Relaxed structures from a DFT study of Na on Si's site in SiO2 (P3221)

They can include metastable forms and reference structures, such as a clean host or a free molecule. Learned potentials proposed many of the starting structures, and made any amorphous part.

A periodic cell (NaO48Si23, atomic moments summing to 0.9 μB), relaxed in r2SCAN:
72
Lattice="-4.9196 -8.521 0 -9.8392 0 0 0 0 -10.8317" pbc="T T T"
Si -6.063 -2.041 -10.815
Si -10.735 -2.057 -10.613
O -6.902 -6.371 -10.313
O -11.773 -5.943 -10.278
O -4.634 -1.785 -10.101
O -7.117 -2.651 -9.762
O -2.109 -2.559 -9.675
O -9.383 -6.727 -9.605
O -4.403 -6.371 -9.618
O -9.496 -1.559 -9.603
Si -5.927 -6.306 -9.066
Si -10.899 -6.581 -9.035
Si -3.515 -2.157 -8.997
Si -8.332 -2.438 -8.736
O -11.555 -7.972 -8.579
O -9.086 -3.82 -8.39
Na -13.714 -8.255 -8.177
O -6.152 -7.627 -8.137
O -6.09 -5.009 -8.138
O -3.983 -3.414 -8.108
O -3.263 -0.852 -8.078
O -10.902 -5.547 -7.774
O -7.789 -1.731 -7.386
Si -7.257 -8.393 -7.207
Si -9.983 -4.373 -7.163
Si -5.064 -4.175 -7.182
O -8.245 -7.369 -6.465
O -10.88 -3.213 -6.497
O -5.957 -3.126 -6.378
O -4.232 -5.312 -6.328
O -11.733 -8.353 -6.056
O -1.405 -0.658 -6.148
O -13.088 -7.877 -6.043
O -8.993 -4.907 -6.009
Si -6.769 -1.739 -5.914
Si -1.511 -2.109 -5.424
Si -13.384 -6.354 -5.307
Si -8.453 -6.248 -5.32
O -3.061 -2.382 -5.091
O -7.981 -2.086 -4.901
O -11.998 -5.843 -4.689
O -5.489 -1.414 -4.737
O -7.033 -5.959 -4.619
O -4.595 -6.796 -4.174
O -9.525 -6.733 -4.211
O -10.458 -2.061 -4.074
Si -4.22 -2.099 -3.983
Si -8.897 -2.143 -3.607
Si -6.049 -6.565 -3.491
Si -10.952 -6.371 -3.55
O -4.525 -3.559 -3.3
O -6.626 -7.946 -2.921
O -11.524 -7.697 -2.844
O -8.733 -3.562 -2.847
O -3.55 -1.246 -2.749
O -8.536 -0.967 -2.556
O -10.808 -5.162 -2.482
O -5.898 -5.526 -2.277
Si -5.012 -4.232 -1.909
Si -2.569 -0.301 -1.871
Si -12.467 -8.472 -1.79
Si -9.636 -4.319 -1.741
O -5.901 -3.16 -1.123
O -8.462 -7.905 -0.961
O -13.377 -7.376 -1.024
O -8.693 -5.322 -0.95
O -3.829 -4.751 -0.9
O -1.501 -0.974 -0.832
O -10.225 -3.28 -0.675
O -6.628 -0.703 -0.691
Si -13.257 -6.081 -0.064
Si -8.4 -6.591 -0.034

A periodic cell (NaO108Si53, atomic moments summing to 0.9 μB), relaxed in r2SCAN:
162
Lattice="7.3794 -4.2605 -10.8317 0 8.521 -10.8317 7.3794 4.2605 10.8317" pbc="T T T"
O 5.868 4.963 -19.169
Na 8.458 4.475 -18.949
O 5.754 3.666 -16.977
O 9.078 4.858 -16.79
Si 8.846 6.391 -16.075
O 6.959 2.375 -15.078
O 7.696 6.07 -15.006
Si 8.419 2.037 -14.486
Si 11.284 6.227 -14.379
Si 6.204 6.292 -14.424
O 5.657 4.887 -13.871
O 8.322 0.591 -13.758
O 10.647 4.857 -13.835
O 8.756 3.134 -13.35
O 6.239 7.363 -13.216
O 11.516 7.181 -13.102
Si 4.787 4.202 -12.698
Si 9.69 4.257 -12.683
Si 7.306 0.001 -12.647
O 3.795 5.304 -12.064
O 8.767 5.42 -12.053
O 6.38 1.163 -12.026
O 10.597 3.642 -11.498
O 5.759 3.653 -11.527
O 8.227 7.923 -11.536
O 8.178 -0.624 -11.443
O 3.149 7.766 -11.444
O 13.339 7.905 -11.274
Si 6.237 2.265 -10.854
Si 3.741 6.384 -10.859
Si 8.727 6.534 -10.881
Si 11.11 2.304 -10.765
O 5.217 6.653 -10.27
O 10.197 6.715 -10.235
O 7.65 2.489 -10.11
O 5.157 1.763 -9.763
O 2.8 5.769 -9.699
O 7.719 6.059 -9.714
O 7.788 -2.434 -9.594
O 12.655 5.999 -9.565
O 10.146 1.918 -9.535
Si 6.275 -2.173 -9.069
Si 3.71 2.054 -9.11
Si 6.243 6.251 -9.088
Si 11.167 6.294 -9.013
Si 8.67 2.092 -8.924
Si 1.551 6.001 -8.712
O 3.293 9.086 -8.552
O 8.085 9.222 -8.591
O 5.804 4.868 -8.389
O 10.61 4.99 -8.253
O 8.251 0.69 -8.246
O 6.257 -0.997 -7.977
O 3.818 3.19 -7.972
O 6.268 7.43 -7.981
O 11.232 7.53 -7.969
O 8.687 3.247 -7.798
O 1.981 6.797 -7.367
Si 7.205 8.599 -7.39
Si 4.793 4.277 -7.269
Si 12.19 8.605 -7.263
Si 7.331 -0.088 -7.184
Si 9.678 4.323 -7.11
O 6.29 9.735 -6.703
O 11.191 1.119 -6.596
O 13.741 5.424 -6.584
O 3.92 5.457 -6.649
O 11.277 9.752 -6.614
O 8.778 5.437 -6.389
O 8.291 -1.089 -6.334
O 6.486 0.944 -6.3
O 8.216 8.006 -6.279
O 5.679 3.5 -6.16
O 3.26 -0.555 -6.099
O 10.63 3.597 -6.026
Si 3.14 6.754 -5.985
O 3.051 8.652 -6.045
O 0.679 3.584 -5.906
Si 3.793 -1.924 -5.437
Si 1.29 2.198 -5.362
Si 6.259 2.24 -5.359
Si 11.146 2.206 -5.404
Si 13.296 6.477 -5.444
Si 8.351 6.648 -5.416
O 4.472 7.129 -4.925
O 5.256 -1.692 -4.789
O 2.767 2.419 -4.764
O 11.885 6.026 -4.824
O 2.092 6.264 -4.843
O 12.598 2.375 -4.717
O 7.693 2.612 -4.714
O 6.958 6.302 -4.709
O 10.214 -1.624 -4.585
O 10.12 1.684 -4.269
O 9.485 6.903 -4.305
O 5.297 10.269 -4.316
O 10.168 10.334 -4.284
O 5.248 1.812 -4.175
Si 5.607 6.644 -3.884
Si 10.804 6.26 -3.656
Si 8.687 10.565 -3.674
Si 8.673 1.938 -3.618
Si 13.638 1.938 -3.557
Si 3.771 2.011 -3.565
O 8.085 0.526 -3.1
O 5.235 5.258 -3.108
O 10.462 4.82 -3.019
O 8.111 9.214 -3.03
O 3.311 0.627 -2.872
O 13.181 0.59 -2.81
O 5.988 7.731 -2.696
O 13.735 3.143 -2.483
O 11.331 7.244 -2.498
O 8.732 11.696 -2.52
O 8.771 2.925 -2.353
O 3.768 3.174 -2.448
Si 4.666 4.388 -1.873
Si 7.156 8.546 -1.909
Si 2.312 -0.025 -1.783
Si 7.224 -0.003 -1.827
Si 9.687 4.122 -1.793
Si 12.343 -0.117 -1.63
O 6.361 1.193 -1.19
O 1.392 1.12 -1.107
O 11.266 0.926 -1.032
O 8.739 5.144 -1.018
O 3.728 5.34 -0.975
O 8.056 7.607 -0.965
O 5.825 3.753 -0.923
O 6.609 9.702 -0.911
O 10.792 3.531 -0.784
Si 6.302 2.42 -0.132
Si 8.621 6.422 -0.053
Si 11.208 2.184 -0.029
Si 1.391 2.285 0.008
Si 6.444 10.785 0.277
O 12.691 2.445 0.548
O 7.768 2.676 0.514
O 2.852 2.538 0.605
O 10.072 6.796 0.557
O 5.209 6.84 0.651
O 5.323 1.99 1.078
O 10.19 1.849 1.174
O 7.643 6.073 1.184
O 7.781 11.077 1.208
Si 8.686 2.097 1.712
Si 3.857 1.987 1.773
Si 6.179 6.279 1.819
O 5.636 4.868 2.379
O 10.565 4.941 2.394
O 8.217 8.862 2.5
O 8.743 3.139 2.946
O 3.852 3.052 3
O 6.216 7.321 3.061
Si 4.755 4.247 3.585
Si 9.671 4.299 3.575
Si 7.206 8.429 3.69
O 8.719 5.416 4.238
O 5.726 3.695 4.756
Si 6.261 2.289 5.333
O 7.731 2.529 5.949
O 7.708 5.896 6.637

A periodic cell (NaO48Si23, atomic moments summing to 0.8 μB), relaxed in r2SCAN:
72
Lattice="-4.9196 -8.521 0 -9.8392 0 0 0 0 -10.8317" pbc="T T T"
Si -3.696 -6.327 -10.83
Si -8.769 -6.404 -10.725
O -9.432 -1.845 -10.355
O -4.536 -1.759 -10.251
O -12.213 -6.239 -9.951
O -4.968 -6.661 -9.923
O -7.468 -5.998 -9.873
O -9.823 -7.134 -9.732
O -6.993 -2.538 -9.739
O -2.069 -2.479 -9.695
Si -8.471 -2.337 -9.151
Si -3.539 -2.246 -9.071
Si -6.212 -6.415 -8.96
Si -11.167 -6.785 -8.851
O -9.061 -3.667 -8.457
O -4.085 -3.608 -8.411
O -6.505 -7.821 -8.224
O -11.696 -8.061 -7.985
O -10.79 -5.546 -7.89
O -8.485 -1.294 -7.903
O -3.454 -1.138 -7.897
O -6.013 -5.258 -7.845
Si -9.929 -4.36 -7.281
Si -5.092 -4.083 -7.237
Si -2.536 -0.043 -7.168
O -13.371 -6.738 -7.055
O -6.008 -2.84 -6.723
O -10.921 -3.274 -6.602
O -8.412 -7.507 -6.431
Na -8.961 -0.166 -6.169
O -8.939 -4.919 -6.132
O -1.526 -0.744 -6.09
O -4.268 -4.557 -5.913
O -6.725 -0.432 -5.68
Si -3.58 -6.002 -5.615
Si -8.507 -6.281 -5.387
Si -10.972 -2.174 -5.433
Si -6.059 -1.917 -5.399
O -12.002 -5.888 -4.859
O -9.498 -1.977 -4.785
O -4.577 -1.73 -4.785
O -7.062 -6.002 -4.737
O -4.587 -6.811 -4.553
O -7.012 -2.58 -4.25
O -2.139 -2.557 -4.261
O -9.565 -6.695 -4.245
Si -5.958 -6.555 -3.701
Si -11.061 -6.477 -3.687
Si -8.476 -2.399 -3.583
Si -3.579 -2.234 -3.624
O -11.608 -7.86 -3.054
O -6.5 -7.918 -3.016
O -4.076 -3.614 -2.993
O -8.958 -3.756 -2.854
O -5.778 -5.498 -2.499
O -11.023 -5.378 -2.505
O -8.453 -1.191 -2.514
O -3.477 -1.102 -2.478
Si -7.531 -0.035 -1.858
Si -7.452 -8.486 -1.826
Si -10.056 -4.321 -1.784
Si -4.931 -4.305 -1.83
O -10.958 -3.092 -1.258
O -5.922 -3.22 -1.168
O -13.395 -7.468 -1.143
O -8.379 -7.356 -1.147
O -6.522 -0.691 -0.778
O -3.932 -4.893 -0.71
O -1.61 -0.595 -0.662
O -9.345 -5.025 -0.52
Si -10.94 -2.001 -0.069
Si -5.987 -2.037 -0.069

A periodic cell (NaO48Si23, atomic moments summing to 0.9 μB), relaxed in r2SCAN:
72
Lattice="-4.9196 -8.521 0 -9.8392 0 0 0 0 -10.8317" pbc="T T T"
Si -8.771 -6.406 -10.725
O -9.431 -1.839 -10.35
O -4.536 -1.759 -10.252
O -12.22 -6.237 -9.954
O -4.972 -6.663 -9.925
O -7.473 -6.001 -9.871
O -9.828 -7.136 -9.735
O -6.991 -2.536 -9.738
O -2.069 -2.477 -9.694
Si -8.464 -2.317 -9.141
Si -3.54 -2.246 -9.073
Si -6.216 -6.418 -8.96
Si -11.17 -6.773 -8.859
O -9.058 -3.656 -8.459
O -4.085 -3.609 -8.413
O -6.507 -7.824 -8.224
O -11.679 -8.059 -7.977
O -10.787 -5.541 -7.893
O -8.46 -1.257 -7.914
O -3.458 -1.139 -7.897
O -6.013 -5.261 -7.847
Si -9.923 -4.353 -7.287
Si -5.09 -4.087 -7.24
Si -2.538 -0.045 -7.168
O -13.357 -6.744 -7.057
O -6.008 -2.846 -6.719
O -10.919 -3.272 -6.604
O -8.415 -7.509 -6.431
Na -8.966 -0.167 -6.171
O -8.937 -4.918 -6.136
O -1.529 -0.745 -6.09
O -4.266 -4.559 -5.916
O -6.732 -0.446 -5.661
Si -3.575 -6.007 -5.624
Si -8.508 -6.28 -5.388
Si -10.972 -2.175 -5.434
Si -6.057 -1.936 -5.39
O -12.001 -5.887 -4.859
O -9.498 -1.979 -4.783
O -4.577 -1.735 -4.782
O -7.062 -6.003 -4.739
O -4.587 -6.812 -4.558
O -2.138 -2.559 -4.262
O -9.566 -6.693 -4.246
O -7.013 -2.59 -4.242
Si -5.957 -6.557 -3.704
Si -11.062 -6.475 -3.686
Si -8.479 -2.401 -3.579
Si -3.577 -2.237 -3.621
O -11.609 -7.861 -3.057
O -6.499 -7.919 -3.017
O -4.076 -3.616 -2.993
O -8.962 -3.757 -2.851
O -5.78 -5.498 -2.502
O -11.026 -5.378 -2.503
O -8.454 -1.192 -2.513
O -3.475 -1.103 -2.478
Si -7.532 -0.035 -1.859
Si -7.451 -8.486 -1.826
Si -10.06 -4.321 -1.779
Si -4.935 -4.305 -1.832
O -10.958 -3.091 -1.254
O -5.924 -3.219 -1.17
O -13.396 -7.468 -1.146
O -8.38 -7.358 -1.147
O -6.521 -0.689 -0.779
O -3.937 -4.894 -0.712
O -1.608 -0.594 -0.662
O -9.35 -5.027 -0.517
Si -10.937 -1.998 -0.065
Si -5.988 -2.037 -0.07
Si -3.703 -6.328 -0.002

A periodic cell (NaO108Si53, atomic moments summing to 0.8 μB), relaxed in r2SCAN:
162
Lattice="7.3794 -4.2605 -10.8317 0 8.521 -10.8317 7.3794 4.2605 10.8317" pbc="T T T"
Na 8.332 4.135 -17.088
O 5.768 3.61 -16.886
Si 6.217 2.185 -16.257
O 7.694 2.435 -15.628
O 7.738 6.006 -15.394
Si 6.349 6.242 -14.582
Si 8.695 1.968 -14.425
Si 11.103 6.365 -14.449
O 5.864 4.833 -13.935
O 10.54 4.97 -13.854
O 8.148 0.607 -13.781
O 6.462 7.3 -13.367
O 8.749 3.139 -13.318
O 11.169 7.426 -13.226
Si 4.904 4.297 -12.743
Si 9.682 4.29 -12.665
Si 7.24 -0.011 -12.592
O 4.007 5.493 -12.146
O 6.295 1.135 -11.964
O 8.746 5.394 -11.958
O 10.66 3.646 -11.551
O 5.787 3.676 -11.543
O 3.265 7.912 -11.482
O 8.194 7.916 -11.469
O 13.088 7.907 -11.469
O 8.211 -0.595 -11.447
Si 3.844 6.522 -10.912
Si 8.64 -2.006 -10.775
Si 6.247 2.299 -10.841
Si 8.709 6.538 -10.814
O 7.711 2.532 -10.212
O 5.261 6.776 -10.191
O 10.183 6.765 -10.194
O 7.495 -2.489 -9.762
O 2.811 5.885 -9.835
O 10.164 1.814 -9.678
O 5.225 1.866 -9.668
O 12.65 6.032 -9.659
O 7.718 6.067 -9.625
Si 1.358 6.115 -9.197
Si 8.702 2.031 -9.038
Si 3.766 2.063 -9.011
Si 6.244 6.285 -9.005
Si 11.182 6.261 -9.028
Si 6.16 -2.175 -8.946
O 8.163 0.66 -8.391
O 5.72 4.89 -8.384
O 10.647 4.881 -8.393
O 8.187 9.113 -8.253
O 13.078 9.208 -8.28
O 3.074 9.066 -8.022
O 8.758 3.147 -7.87
O 3.8 3.198 -7.855
O 1.404 7.113 -7.907
O 6.308 -1.063 -7.782
O 6.274 7.38 -7.819
O 11.25 7.36 -7.844
Si 7.2 0.148 -7.196
Si 4.739 4.347 -7.22
Si 9.702 4.279 -7.226
Si 12.145 8.514 -7.173
Si 7.194 8.512 -7.132
O 8.841 -2.429 -7.016
O 6.223 1.338 -6.692
O 11.242 1.16 -6.552
O 8.768 5.427 -6.586
O 13.689 5.393 -6.639
O 3.824 5.56 -6.648
O 11.181 9.597 -6.483
O 6.264 9.669 -6.513
O 3.23 -0.643 -6.083
O 0.772 3.631 -6.097
O 10.638 3.669 -6.06
O 5.604 3.761 -5.984
O 8.068 -0.253 -5.88
O 8.082 7.872 -5.941
O 3.196 8.027 -5.667
Si 8.77 -1.696 -5.591
Si 3.758 -1.995 -5.385
Si 1.286 2.25 -5.436
Si 11.137 2.284 -5.399
Si 6.174 2.351 -5.43
Si 3.805 6.523 -5.356
Si 8.682 6.492 -5.374
O 5.234 -1.744 -4.793
O 10.153 -1.546 -4.769
O 2.749 2.493 -4.812
O 7.632 2.576 -4.781
O 10.158 6.755 -4.773
O 12.58 2.54 -4.722
O 5.279 6.595 -4.715
O 5.2 1.763 -4.279
O 10.096 1.815 -4.256
O 12.602 5.945 -4.275
O 7.746 5.913 -4.187
O 2.78 5.972 -4.222
O 10.156 10.32 -4.193
O 5.202 10.376 -4.211
Si 3.737 1.991 -3.638
Si 13.599 2.006 -3.587
Si 8.636 2.07 -3.619
Si 11.161 6.258 -3.61
Si 8.684 10.531 -3.573
Si 6.285 6.141 -3.536
O 3.212 0.609 -2.994
O 13.079 0.61 -2.974
O 8.123 0.719 -2.919
O 10.637 4.906 -2.924
O 8.165 9.139 -2.942
O 5.791 4.782 -2.825
O 3.778 3.122 -2.489
O 8.711 3.197 -2.464
O 11.303 7.422 -2.504
O 13.692 3.093 -2.392
O 6.332 7.32 -2.432
O 8.73 11.647 -2.405
Si 2.303 0.016 -1.792
Si 7.231 -0.012 -1.796
Si 12.149 0.031 -1.785
Si 9.653 4.309 -1.791
Si 7.206 8.514 -1.801
Si 4.732 4.187 -1.75
O 3.815 5.385 -1.177
O 8.735 5.484 -1.18
O 6.211 9.641 -1.213
O 6.179 0.999 -1.099
O 1.395 1.166 -1.134
O 11.28 1.221 -1.141
O 10.538 3.678 -0.599
O 8.131 7.958 -0.592
O 5.503 3.472 -0.529
Si 11.068 2.297 0.042
Si 3.776 6.528 -0.038
Si 8.678 6.566 0.018
Si 6.224 10.763 -0.048
Si 6.019 2.078 0.11
O 7.735 10.924 0.497
O 5.248 6.747 0.586
O 10.139 6.803 0.648
O 2.639 2.43 0.846
O 7.468 2.374 0.759
O 12.432 2.606 0.831
O 9.994 1.698 1.083
O 7.694 6.023 1.178
O 5.015 1.528 1.25
Si 8.594 1.958 1.829
Si 6.214 6.24 1.78
Si 3.609 1.878 2.027
O 5.689 4.872 2.43
O 8.157 9.046 2.356
O 10.64 4.936 2.469
O 8.755 3.141 2.917
O 6.249 7.364 2.944
O 3.886 3.1 3.047
Si 4.795 4.267 3.634
Si 9.686 4.265 3.59
Si 7.222 8.483 3.558
O 8.726 5.382 4.246
O 5.775 3.699 4.789
Si 6.223 2.3 5.451
O 7.694 2.498 6.083
O 7.668 6.042 6.575

A periodic cell (NaO108Si53, atomic moments summing to 0.9 μB), relaxed in r2SCAN:
162
Lattice="7.3794 -4.2605 -10.8317 0 8.521 -10.8317 7.3794 4.2605 10.8317" pbc="T T T"
Na 8.296 4.136 -17.062
O 5.765 3.609 -16.87
Si 6.211 2.181 -16.245
O 7.693 2.431 -15.624
O 7.735 6.007 -15.387
Si 6.343 6.244 -14.577
Si 8.695 1.964 -14.422
Si 11.108 6.364 -14.441
O 5.847 4.836 -13.936
O 10.553 4.96 -13.855
O 8.143 0.606 -13.781
O 6.458 7.296 -13.357
O 8.754 3.138 -13.316
O 11.167 7.421 -13.216
Si 4.892 4.292 -12.742
Si 9.684 4.293 -12.665
Si 7.229 -0.016 -12.598
O 3.993 5.483 -12.136
O 6.287 1.129 -11.966
O 8.748 5.408 -11.972
O 8.199 -0.606 -11.455
O 5.787 3.671 -11.55
O 10.65 3.653 -11.538
O 3.279 7.917 -11.49
O 8.196 7.923 -11.462
O 13.089 7.904 -11.465
Si 3.846 6.525 -10.909
Si 8.631 -2.013 -10.784
Si 6.247 2.296 -10.845
Si 8.717 6.542 -10.815
O 7.713 2.525 -10.219
O 5.273 6.774 -10.203
O 10.193 6.767 -10.201
O 7.489 -2.493 -9.771
O 2.821 5.908 -9.817
O 10.167 1.81 -9.676
O 5.231 1.864 -9.666
O 12.659 6.032 -9.652
O 7.727 6.068 -9.625
Si 1.372 6.177 -9.172
Si 8.703 2.032 -9.041
Si 3.769 2.056 -9.016
Si 6.248 6.28 -9.012
Si 11.188 6.265 -9.03
Si 6.16 -2.184 -8.942
O 8.164 0.662 -8.389
O 5.719 4.885 -8.395
O 10.642 4.891 -8.394
O 8.173 9.112 -8.259
O 13.097 9.2 -8.263
O 3.081 9.065 -8.008
O 3.803 3.191 -7.859
O 8.755 3.152 -7.878
O 1.436 7.23 -7.936
O 6.314 -1.066 -7.783
O 6.271 7.371 -7.82
O 11.251 7.367 -7.846
Si 7.203 0.146 -7.195
Si 4.741 4.342 -7.228
Si 9.701 4.281 -7.231
Si 12.149 8.512 -7.165
Si 7.188 8.505 -7.133
O 8.852 -2.436 -7.006
O 6.226 1.336 -6.69
O 11.244 1.148 -6.551
O 8.764 5.419 -6.577
O 13.672 5.392 -6.628
O 3.823 5.551 -6.648
O 11.186 9.602 -6.484
O 6.254 9.659 -6.511
O 3.227 -0.643 -6.078
O 0.768 3.64 -6.098
O 10.641 3.661 -6.075
O 5.61 3.762 -5.989
O 8.072 -0.256 -5.88
O 8.081 7.869 -5.944
O 3.19 8.01 -5.654
Si 8.773 -1.699 -5.583
Si 3.762 -1.994 -5.384
Si 1.283 2.259 -5.438
Si 11.138 2.281 -5.406
Si 6.175 2.353 -5.433
Si 8.683 6.491 -5.372
Si 3.808 6.506 -5.35
O 5.238 -1.733 -4.793
O 10.153 -1.546 -4.758
O 2.744 2.505 -4.811
O 7.63 2.574 -4.775
O 10.162 6.762 -4.78
O 12.579 2.53 -4.727
O 5.283 6.587 -4.715
O 5.195 1.771 -4.281
O 10.096 1.821 -4.262
O 12.601 5.942 -4.258
O 7.752 5.915 -4.18
O 2.782 5.959 -4.215
O 10.162 10.311 -4.192
O 5.207 10.386 -4.207
Si 3.732 1.993 -3.638
Si 13.596 2.001 -3.59
Si 8.638 2.061 -3.619
Si 11.153 6.257 -3.609
Si 8.688 10.52 -3.576
Si 6.289 6.139 -3.532
O 3.204 0.608 -3.003
O 13.079 0.604 -2.972
O 8.16 9.131 -2.951
O 8.13 0.701 -2.93
O 10.617 4.9 -2.942
O 5.79 4.779 -2.824
O 3.771 3.123 -2.486
O 8.711 3.177 -2.451
O 11.289 7.415 -2.498
O 13.678 3.092 -2.398
O 6.327 7.317 -2.427
O 8.736 11.636 -2.408
Si 2.305 0.007 -1.796
Si 7.236 -0.014 -1.795
Si 12.15 0.026 -1.779
Si 9.649 4.302 -1.796
Si 7.208 8.511 -1.801
Si 4.725 4.192 -1.75
O 3.813 5.395 -1.182
O 8.731 5.474 -1.18
O 6.219 9.639 -1.205
O 6.194 1.015 -1.11
O 1.391 1.153 -1.138
O 11.28 1.218 -1.141
O 10.555 3.682 -0.612
O 8.142 7.955 -0.601
O 5.486 3.474 -0.525
Si 11.062 2.294 0.038
Si 3.775 6.533 -0.036
Si 8.682 6.563 0.012
Si 6.236 10.764 -0.041
Si 6.011 2.081 0.106
O 7.745 10.939 0.497
O 5.247 6.75 0.587
O 10.146 6.791 0.639
O 2.628 2.431 0.843
O 7.445 2.393 0.776
O 12.413 2.589 0.852
O 9.967 1.703 1.061
O 4.999 1.508 1.232
O 7.698 6.024 1.173
Si 8.581 1.961 1.831
Si 6.221 6.249 1.777
Si 3.603 1.878 2.014
O 5.696 4.881 2.43
O 8.167 9.106 2.379
O 10.641 4.931 2.467
O 8.758 3.135 2.923
O 6.268 7.379 2.932
O 3.898 3.094 3.033
Si 4.803 4.265 3.628
Si 9.686 4.265 3.592
Si 7.228 8.506 3.555
O 8.729 5.389 4.242
O 5.785 3.693 4.78
Si 6.228 2.296 5.45
O 7.703 2.489 6.074
O 7.667 6.041 6.573

A periodic cell (NaO108Si53, charge +2, atomic moments summing to 0.8 μB), relaxed in r2SCAN:
162
Lattice="7.3794 -4.2605 -10.8317 0 8.521 -10.8317 7.3794 4.2605 10.8317" pbc="T T T"
O 5.742 3.583 -16.935
Si 6.28 2.174 -16.353
O 7.709 2.373 -15.663
O 7.708 6.401 -14.903
Si 8.679 1.928 -14.448
Si 6.176 6.302 -14.377
Si 11.152 6.372 -14.314
O 8.028 0.616 -13.773
O 5.892 4.82 -13.844
O 10.536 5.002 -13.778
O 8.724 3.124 -13.348
O 6.131 7.435 -13.195
O 11.377 7.337 -13.04
Si 4.871 4.22 -12.735
Si 9.617 4.268 -12.668
Si 7.093 0.006 -12.63
O 3.96 5.463 -12.251
O 6.136 1.132 -11.977
O 8.656 5.369 -11.966
O 8.211 7.907 -11.583
O 8.04 -0.592 -11.469
O 5.679 3.659 -11.46
O 10.58 3.658 -11.518
O 3.156 7.815 -11.429
O 13.295 7.959 -11.429
Si 3.767 6.412 -10.953
Si 11.116 2.287 -10.869
Si 8.642 -1.928 -10.82
Si 6.177 2.261 -10.824
Si 8.649 6.519 -10.836
O 7.665 2.455 -10.244
O 5.123 6.702 -10.155
O 10.101 6.766 -10.197
O 2.756 5.542 -10.003
O 10.13 1.753 -9.704
O 12.564 6.039 -9.72
O 7.617 6.142 -9.66
O 7.665 -2.423 -9.635
O 5.201 1.828 -9.61
Si 8.668 1.988 -9.071
Si 6.161 6.306 -8.986
Si 11.116 6.267 -9.044
Si 6.243 -2.188 -8.927
Si 3.769 2.052 -8.926
O 3.313 8.977 -8.75
O 8.147 0.621 -8.382
O 10.622 4.868 -8.421
O 8.19 9.152 -8.411
O 13.071 9.185 -8.369
O 5.708 4.938 -8.279
O 1.608 8.815 -7.951
O 8.718 3.119 -7.918
O 11.211 7.381 -7.885
O 6.219 7.497 -7.874
O 3.807 3.199 -7.799
O 6.406 -1.178 -7.662
O 1.485 7.691 -7.528
Si 9.678 4.238 -7.275
Si 7.232 0.107 -7.162
Si 7.279 8.542 -7.235
Si 12.158 8.504 -7.218
Si 4.721 4.361 -7.127
O 13.778 5.399 -6.775
Na 4.243 9.038 -6.748
O 11.172 1.033 -6.639
O 6.234 1.249 -6.612
O 8.756 5.377 -6.609
O 3.824 5.518 -6.498
O 11.216 9.62 -6.529
O 6.369 9.703 -6.549
O 0.796 3.625 -6.067
O 10.615 3.573 -6.133
O 8.185 7.884 -6.086
O 3.239 -0.643 -6.027
O 5.635 3.714 -5.954
O 8.213 -0.248 -5.901
O 2.944 7.891 -5.616
Si 11.155 2.195 -5.511
Si 3.743 -2.029 -5.388
Si 1.313 2.265 -5.373
Si 6.146 2.31 -5.391
Si 8.699 6.494 -5.448
Si 3.646 6.549 -5.23
O 12.591 2.424 -4.833
O 10.156 6.731 -4.812
O 5.193 -1.779 -4.726
O 2.772 2.48 -4.732
O 7.619 2.528 -4.729
O 5.173 6.814 -4.62
Si 8.611 -0.883 -4.508
O 10.14 -1.295 -4.446
O 12.606 5.867 -4.419
O 5.097 10.343 -4.361
O 10.117 1.72 -4.335
O 7.685 6.004 -4.292
O 5.211 1.71 -4.222
O 10.115 10.266 -4.223
O 2.781 5.754 -4.086
Si 8.702 2.043 -3.674
Si 11.199 6.188 -3.707
Si 3.756 1.972 -3.558
Si 13.578 2.005 -3.62
Si 6.248 6.213 -3.596
Si 8.689 10.528 -3.541
O 8.209 0.391 -3.25
O 13.098 0.597 -2.986
O 5.733 4.809 -3.007
O 10.609 4.835 -3.026
O 3.236 0.592 -2.904
O 8.21 9.131 -2.852
O 11.348 7.319 -2.555
O 8.806 3.022 -2.404
O 3.859 3.073 -2.382
O 13.539 3.114 -2.447
O 8.702 11.652 -2.395
O 6.495 7.202 -2.296
Si 7.207 -0.024 -1.839
Si 4.777 4.272 -1.822
Si 9.716 4.263 -1.818
Si 7.193 8.529 -1.778
Si 2.273 0.003 -1.746
Si 12.285 0.05 -1.71
O 6.526 1.326 -1.351
O 3.862 5.433 -1.195
O 8.802 5.495 -1.221
O 6.132 9.605 -1.247
O 1.371 1.17 -1.106
O 11.381 1.212 -1.064
O 5.776 3.739 -0.661
O 10.616 3.693 -0.612
O 8.192 8.11 -0.365
Si 6.303 2.343 -0.082
Si 6.178 10.732 -0.061
Si 11.207 2.349 0.076
Si 8.687 6.459 0.059
O 7.706 10.626 0.476
O 7.717 2.545 0.65
O 2.724 2.669 0.624
O 5.184 6.827 0.638
O 10.093 6.778 0.739
O 12.604 2.686 0.802
O 5.214 1.743 0.946
Si 8.61 9.382 0.898
O 7.591 5.958 1.096
O 10.173 1.801 1.185
Si 3.757 1.956 1.631
Si 8.713 2.03 1.815
Si 6.133 6.197 1.778
O 5.586 4.781 2.309
O 8.197 8.729 2.276
O 10.622 4.921 2.519
O 3.933 2.878 2.985
O 8.751 3.132 2.993
O 6.251 7.216 3.027
Si 4.752 4.163 3.547
Si 7.239 8.385 3.557
Si 9.684 4.264 3.661
O 8.733 5.384 4.315
O 5.768 3.683 4.716
Si 6.241 2.325 5.435
O 7.646 2.494 6.165
O 7.684 6.072 6.632
